Relaxed structures: InB3N4

In InB3N4, every In atom was replaced by Al, Sc or Sb. Each began in the structure of InB3N4, and the atoms and the lattice relaxed within its symmetry.

InB3N4 (P-43m), relaxed in PBEsol (Quantum ESPRESSO):
{"group": "P-43m", "cell": {"a": 3.994}, "sites": [["B", "3c", 0, 0.5, 0.5], ["In", "1a", 0, 0, 0], ["N", "4e", 0.2837, 0.2837, 0.2837]]}

AlB3N4 (P-43m), relaxed in PBEsol (Quantum ESPRESSO):
{"group": "P-43m", "cell": {"a": 3.82}, "sites": [["Al", "1a", 0, 0, 0], ["B", "3c", 0, 0.5, 0.5], ["N", "4e", 0.2689, 0.2689, 0.2689]]}

ScB3N4 (P-43m), relaxed in PBEsol (Quantum ESPRESSO):
{"group": "P-43m", "cell": {"a": 3.953}, "sites": [["B", "3c", 0, 0.5, 0.5], ["N", "4e", 0.2804, 0.2804, 0.2804], ["Sc", "1a", 0, 0, 0]]}

ScB3N4 (P-43m), relaxed in PBE (VASP):
{"group": "P-43m", "cell": {"a": 3.984}, "sites": [["B", "3c", 0, 0.5, 0.5], ["N", "4e", 0.2804, 0.2804, 0.2804], ["Sc", "1a", 0, 0, 0]]}

SbB3N4 (P-43m), unstable to distortion according to a learned potential, relaxed in PBE (VASP):
{"group": "P-43m", "cell": {"a": 4.088}, "sites": [["B", "3c", 0, 0.5, 0.5], ["N", "4e", 0.2886, 0.2886, 0.2886], ["Sb", "1a", 0, 0, 0]]}

SbB3N4 (P-43m), unstable to distortion according to a learned potential, relaxed in r2SCAN (VASP):
{"group": "P-43m", "cell": {"a": 4.073}, "sites": [["B", "3c", 0, 0.5, 0.5], ["N", "4e", 0.2878, 0.2878, 0.2878], ["Sb", "1a", 0, 0, 0]]}
